Relaxed structures: Al2CS

One point defect at a time was put into Al2CS: C vacancy; S vacancy; S-on-Al antisite. The perfect cell has 28 atoms. Its lattice was held, and the atoms relaxed.

A neutral C vacancy in Al2CS (R-3m), 28-atom cell, relaxed in PBEsol (GPAW):
{"group": "R-3", "cell": {"a": 8.437, "c": 16.38}, "sites": [["Al", "6c", 0, 0, 0.2689], ["Al", "18f", 0.0474, 0.8102, 0.398], ["Al", "18f", 0.0515, 0.7974, 0.9335], ["C", "18f", 0.0484, 0.8094, 0.6669], ["S", "3b", 0, 0, 0.5], ["S", "18f", 0.0491, 0.8131, 0.1634]]}

A neutral S vacancy in Al2CS (R-3m), 28-atom cell, relaxed in PBEsol (GPAW):
{"group": "R-3", "cell": {"a": 8.437, "c": 16.38}, "sites": [["Al", "6c", 0, 0, 0.2689], ["Al", "18f", 0.0473, 0.8111, 0.3955], ["Al", "18f", 0.0479, 0.8099, 0.9369], ["C", "3a", 0, 0, 0], ["C", "18f", 0.0474, 0.8104, 0.6665], ["S", "18f", 0.0549, 0.8088, 0.1667]]}

A neutral S-on-Al antisite in Al2CS (R-3m), 28-atom cell, relaxed in PBEsol (GPAW):
{"group": "R3", "cell": {"a": 8.437, "c": 16.38}, "sites": [["Al", "3a", 0, 0, 0.2703], ["Al", "9b", 0.0505, 0.8124, 0.3978], ["Al", "9b", 0.0563, 0.8218, 0.9323], ["Al", "9b", 0.1352, 0.4207, 0.2649], ["Al", "9b", 0.1404, 0.4273, 0.7319], ["C", "3a", 0, 0, 0.0022], ["C", "9b", 0.0417, 0.8245, 0.6701], ["C", "9b", 0.146, 0.426, 0.0009], ["S", "3a", 0, 0, 0.4996], ["S", "3a", 0, 0, 0.7154], ["S", "9b", 0.045, 0.8073, 0.1681], ["S", "9b", 0.1416, 0.4221, 0.5047]]}
